Relaxed structures: SrMgAu2Ge2

In SrMgAu2Ge2, one Au atom in 8 was replaced by Li, Cu or In. All runs used one cell of 24 atoms, in which the atoms and the lattice relaxed.

SrMgAu2Ge2 (C2/m), relaxed in r2SCAN:
{"group": "C2/m", "cell": {"a": 7.7, "b": 4.447, "c": 7.423, "beta": 90.03}, "sites": [["Au", "4i", 0.1665, 0.5, 0.6814], ["Ge", "4i", 0.1667, 0.5, 0.2791], ["Mg", "2c", 0, 0, 0.5], ["Sr", "2a", 0, 0, 0]]}

SrMgAu2Ge2 (C2/m), relaxed in PBEsol:
{"group": "C2/m", "cell": {"a": 7.68, "b": 4.434, "c": 7.289, "beta": 90.04}, "sites": [["Au", "4i", 0.1663, 0.5, 0.6822], ["Ge", "4i", 0.1669, 0.5, 0.2764], ["Mg", "2c", 0, 0, 0.5], ["Sr", "2a", 0, 0, 0]]}

SrMgAu2Ge2 (C2/m), relaxed in HSE03:
{"group": "C2/m", "cell": {"a": 7.738, "b": 4.468, "c": 7.398, "beta": 90.03}, "sites": [["Au", "4i", 0.1665, 0.5, 0.6812], ["Ge", "4i", 0.1667, 0.5, 0.2799], ["Mg", "2c", 0, 0, 0.5], ["Sr", "2a", 0, 0, 0]]}

SrMgAu2Ge2 (C2/m), relaxed in HSE06:
{"group": "C2/m", "cell": {"a": 7.733, "b": 4.467, "c": 7.378, "beta": 90.02}, "sites": [["Au", "4i", 0.1666, 0.5, 0.6813], ["Ge", "4i", 0.1665, 0.5, 0.2807], ["Mg", "2c", 0, 0, 0.5], ["Sr", "2a", 0, 0, 0]]}

Li substituting for Au in SrMgAu2Ge2 (C2/m), 1 in 8, relaxed in r2SCAN:
24
Lattice="-4.3985 -0.0027 -7.6468 4.3985 -0.0027 -7.6468 -4.3985 -7.6192 -0.0026" pbc="T T T"
Li -4.398 -5.072 -12.421
Mg -1.959 -3.701 -11.429
Mg 0 -0.248 -11.427
Au -2.247 -6.321 -10.302
Au 0 -2.535 -9.793
Ge -4.398 -5.09 -9.658
Ge -2.243 -1.259 -9.725
Ge 2.243 -1.259 -9.725
Ge 0 -5.119 -9.649
Sr -4.398 -7.6 -7.626
Sr -6.59 -3.835 -7.635
Sr -2.207 -3.835 -7.635
Ge -4.398 -2.528 -5.752
Ge 0 -2.581 -5.464
Ge -6.642 -6.329 -5.439
Ge -2.155 -6.329 -5.439
Au -4.398 -5.086 -5.383
Au -2.194 -1.267 -5.338
Au 2.194 -1.267 -5.338
Mg -4.398 -7.604 -3.932
Mg -2.44 -3.698 -3.782
Au -2.152 -6.319 -2.655
Au 0 -2.619 -2.691
Sr -4.398 -7.609 -0.026

Li substituting for Au in SrMgAu2Ge2 (C2/m), 1 in 8, relaxed in PBEsol:
24
Lattice="-4.4116 0.0049 -7.3691 4.4116 0.0049 -7.3691 -4.4116 -7.6382 0.005" pbc="T T T"
Li -4.412 -5.074 -12.103
Mg -2.067 -3.783 -11.029
Mg 0 -0.096 -11.029
Au -6.582 -6.333 -9.837
Au -2.241 -6.333 -9.837
Au -4.412 -2.613 -9.847
Au 0 -2.544 -9.608
Ge -2.235 -1.258 -9.438
Ge 2.235 -1.258 -9.438
Ge 0 -5.117 -9.271
Ge -4.412 -5.1 -9.246
Sr -2.197 -3.809 -7.355
Sr 2.197 -3.809 -7.355
Sr 0 -0.006 -7.351
Ge -4.412 -2.528 -5.428
Ge -6.673 -6.329 -5.3
Ge -2.15 -6.329 -5.3
Ge 0 -2.588 -5.269
Au -4.412 -5.104 -5.178
Au -2.192 -1.254 -5.066
Au 2.192 -1.254 -5.066
Mg -4.412 -7.59 -3.765
Mg -2.344 -3.788 -3.66
Sr 0 -0.005 -0.025

Li substituting for Au in SrMgAu2Ge2 (C2/m), 1 in 8, relaxed in HSE06:
24
Lattice="-4.452 0.001 -7.4128 4.452 0.001 -7.4128 -4.452 -7.7134 0.0012" pbc="T T T"
Sr -2.223 -3.851 -14.81
Li -4.452 -5.137 -12.298
Mg -2.155 -3.851 -11.092
Mg 0 -0.041 -11.101
Au -6.651 -6.409 -9.874
Au -2.253 -6.409 -9.874
Au -4.452 -2.62 -9.866
Au 0 -2.574 -9.778
Ge -2.243 -1.277 -9.53
Ge 2.243 -1.277 -9.53
Ge -4.452 -5.151 -9.351
Ge 0 -5.157 -9.385
Sr -2.229 -3.852 -7.397
Sr 0 -0.003 -7.394
Ge -6.727 -6.4 -5.314
Ge -2.177 -6.4 -5.314
Ge -4.452 -2.56 -5.341
Ge 0 -2.617 -5.28
Au -4.452 -5.158 -5.138
Au -2.209 -1.27 -5.077
Au 2.209 -1.27 -5.077
Mg -4.452 -7.68 -3.789
Mg -2.297 -3.852 -3.679
Sr 0 -0.006 -0.02

Cu substituting for Au in SrMgAu2Ge2 (C2/m), 1 in 8, relaxed in r2SCAN:
24
Lattice="-4.3948 0.0007 -7.5288 4.3948 0.0007 -7.5288 -4.3948 -7.6198 0.0008" pbc="T T T"
Cu -4.395 -5.08 -12.523
Mg -2.125 -3.836 -11.295
Mg 0 -0.015 -11.292
Au -4.395 -2.544 -10.01
Au -6.606 -6.348 -9.934
Au -2.184 -6.348 -9.934
Au 0 -2.549 -9.936
Ge -4.395 -5.085 -9.693
Ge -2.201 -1.27 -9.623
Ge 2.201 -1.27 -9.623
Ge 0 -5.079 -9.439
Sr -2.2 -3.8 -7.526
Sr 2.2 -3.8 -7.526
Sr -4.395 -0.007 -7.53
Sr 0 -0.005 -7.502
Ge -6.699 -6.288 -5.429
Ge -2.09 -6.288 -5.429
Ge 0 -2.658 -5.353
Ge -4.395 -2.533 -5.45
Au -4.395 -5.111 -5.293
Au -2.168 -1.248 -5.153
Au 2.168 -1.248 -5.153
Mg -4.395 -7.553 -3.8
Mg -2.27 -3.837 -3.767

Cu substituting for Au in SrMgAu2Ge2 (C2/m), 1 in 8, relaxed in PBEsol:
24
Lattice="-4.4014 0.0024 -7.3164 4.4014 0.0024 -7.3164 -4.4014 -7.6243 0.0025" pbc="T T T"
Mg -2.188 -3.814 -10.98
Mg 0 0.001 -10.98
Au -6.604 -6.353 -9.656
Au -2.198 -6.353 -9.656
Au -4.401 -2.543 -9.667
Au 0 -2.542 -9.672
Ge -4.401 -5.083 -9.374
Ge 0 -5.08 -9.278
Ge -2.201 -1.271 -9.331
Ge 2.201 -1.271 -9.331
Sr -4.401 -7.619 -7.287
Sr -6.596 -3.809 -7.312
Sr -2.206 -3.809 -7.312
Ge -6.701 -6.293 -5.271
Ge -2.101 -6.293 -5.271
Ge 0 -2.651 -5.26
Ge -4.401 -2.535 -5.277
Au -4.401 -5.108 -5.037
Au -2.174 -1.25 -5.017
Au 2.174 -1.25 -5.017
Cu 0 -5.079 -4.907
Mg -4.401 -7.61 -3.686
Mg -2.214 -3.816 -3.664
Sr 0 -0.003 -0.002

Cu substituting for Au in SrMgAu2Ge2 (C2/m), 1 in 8, relaxed in HSE06:
24
Lattice="-4.4415 -0.0001 -7.3824 4.4415 -0.0001 -7.3824 -4.4415 -7.6917 -0.0001" pbc="T T T"
Sr -2.218 -3.846 -14.759
Mg -4.442 -7.688 -11.077
Mg -2.217 -3.851 -11.078
Au -6.658 -6.407 -9.756
Au -2.225 -6.407 -9.756
Au -4.442 -2.571 -9.754
Au 0 -2.564 -9.769
Ge -4.442 -5.128 -9.456
Ge -2.223 -1.281 -9.456
Ge 2.223 -1.281 -9.456
Ge 0 -5.128 -9.424
Sr -4.442 -7.69 -7.357
Sr -2.224 -3.846 -7.376
Ge -6.744 -6.365 -5.29
Ge -2.139 -6.365 -5.29
Ge 0 -2.66 -5.28
Ge -4.441 -2.562 -5.294
Au -4.442 -5.151 -5.054
Cu 0 -5.129 -4.976
Au -2.199 -1.269 -5.046
Au 2.199 -1.269 -5.046
Mg -4.442 -7.685 -3.728
Mg -2.224 -3.851 -3.695
Sr 0 -0.001 -0.005

In substituting for Au in SrMgAu2Ge2 (C2/m), 1 in 8, relaxed in r2SCAN:
24
Lattice="-4.4418 0.0314 -7.7149 4.4418 0.0314 -7.7149 -4.4418 -7.6429 0.033" pbc="T T T"
Au -2.196 -1.223 -12.829
Mg -1.895 -3.812 -11.483
Mg 0 -0.103 -11.453
Au -6.696 -6.319 -10.046
Au -2.187 -6.319 -10.046
Ge -4.442 -5.081 -9.913
Ge -2.249 -1.24 -9.938
Ge 2.249 -1.24 -9.938
Au 0 -2.517 -9.839
Ge 0 -5.079 -9.502
Sr -4.442 -7.595 -7.754
Sr -6.593 -3.759 -7.725
Sr -2.29 -3.759 -7.725
Sr -4.442 -0.034 -7.737
Ge -6.613 -6.386 -5.746
Ge -2.27 -6.386 -5.746
Ge -4.442 -2.496 -5.71
Ge 0 -2.403 -5.601
Au -4.442 -5.058 -5.461
In 0 -5.06 -5.129
Au -2.246 -1.254 -5.114
Mg -4.442 -7.43 -3.846
Mg -2.547 -3.844 -3.768
Au 0 -2.562 -2.709

In substituting for Au in SrMgAu2Ge2 (C2/m), 1 in 8, relaxed in PBEsol:
24
Lattice="-4.4399 0.0202 -7.4416 4.4399 0.0202 -7.4416 -4.4399 -7.6667 0.0207" pbc="T T T"
Au -2.198 -1.255 -12.398
Mg -1.994 -3.837 -11.078
Mg 0 -0.06 -11.069
Au -6.686 -6.349 -9.755
Au -2.194 -6.349 -9.755
Au 0 -2.549 -9.583
Ge -2.243 -1.25 -9.561
Ge 2.243 -1.25 -9.561
Ge -4.44 -5.104 -9.503
Ge 0 -5.115 -9.16
Sr -4.44 -7.634 -7.489
Sr -6.589 -3.773 -7.452
Sr -2.291 -3.773 -7.452
Sr -4.44 -0.058 -7.455
Ge -6.6 -6.422 -5.512
Ge -2.28 -6.422 -5.512
Ge -4.44 -2.518 -5.455
Ge 0 -2.418 -5.449
Au -4.44 -5.076 -5.235
In 0 -5.074 -5.093
Au -2.242 -1.275 -4.957
Mg -4.44 -7.52 -3.692
Mg -2.446 -3.857 -3.636
Au 0 -2.58 -2.54

In substituting for Au in SrMgAu2Ge2 (C2/m), 1 in 8, relaxed in HSE03:
24
Lattice="-4.4679 0.0291 -7.6237 4.4679 0.0291 -7.6237 -4.4679 -7.7035 0.0301" pbc="T T T"
Au -2.212 -1.242 -12.681
Mg -1.951 -3.851 -11.344
Mg 0 -0.073 -11.328
Au -6.732 -6.373 -9.978
Au -2.204 -6.373 -9.978
Ge -4.468 -5.123 -9.76
Au 0 -2.546 -9.785
Ge -2.26 -1.25 -9.827
Ge 2.26 -1.25 -9.827
Ge 0 -5.129 -9.388
Sr -4.468 -7.653 -7.663
Sr -6.634 -3.792 -7.633
Sr -2.302 -3.792 -7.633
Sr -4.468 -0.037 -7.638
Ge -6.649 -6.438 -5.639
Ge -2.287 -6.438 -5.639
Ge -4.468 -2.518 -5.594
Ge 0 -2.422 -5.551
Au -4.468 -5.093 -5.382
In 0 -5.089 -5.121
Au -2.256 -1.271 -5.058
Mg -4.468 -7.516 -3.787
Mg -2.517 -3.88 -3.72
Au 0 -2.59 -2.651

In substituting for Au in SrMgAu2Ge2 (C2/m), 1 in 8, relaxed in HSE06:
24
Lattice="-4.4653 0.0261 -7.5967 4.4653 0.0261 -7.5967 -4.4653 -7.704 0.027" pbc="T T T"
Au -2.211 -1.245 -12.639
Mg -1.961 -3.865 -11.304
Mg 0 -0.063 -11.291
Au -6.728 -6.379 -9.942
Au -2.202 -6.379 -9.942
Au 0 -2.55 -9.778
Ge -2.257 -1.253 -9.804
Ge 2.257 -1.253 -9.804
Ge -4.465 -5.128 -9.721
Ge 0 -5.131 -9.353
Sr -4.465 -7.661 -7.638
Sr -6.631 -3.796 -7.607
Sr -2.3 -3.796 -7.607
Sr -4.465 -0.039 -7.61
Ge -6.645 -6.44 -5.622
Ge -2.286 -6.44 -5.622
Ge -4.465 -2.521 -5.554
Ge 0 -2.427 -5.518
Au -4.465 -5.096 -5.365
In 0 -5.094 -5.119
Au -2.254 -1.271 -5.043
Mg -4.465 -7.514 -3.772
Mg -2.504 -3.891 -3.707
Au 0 -2.592 -2.634
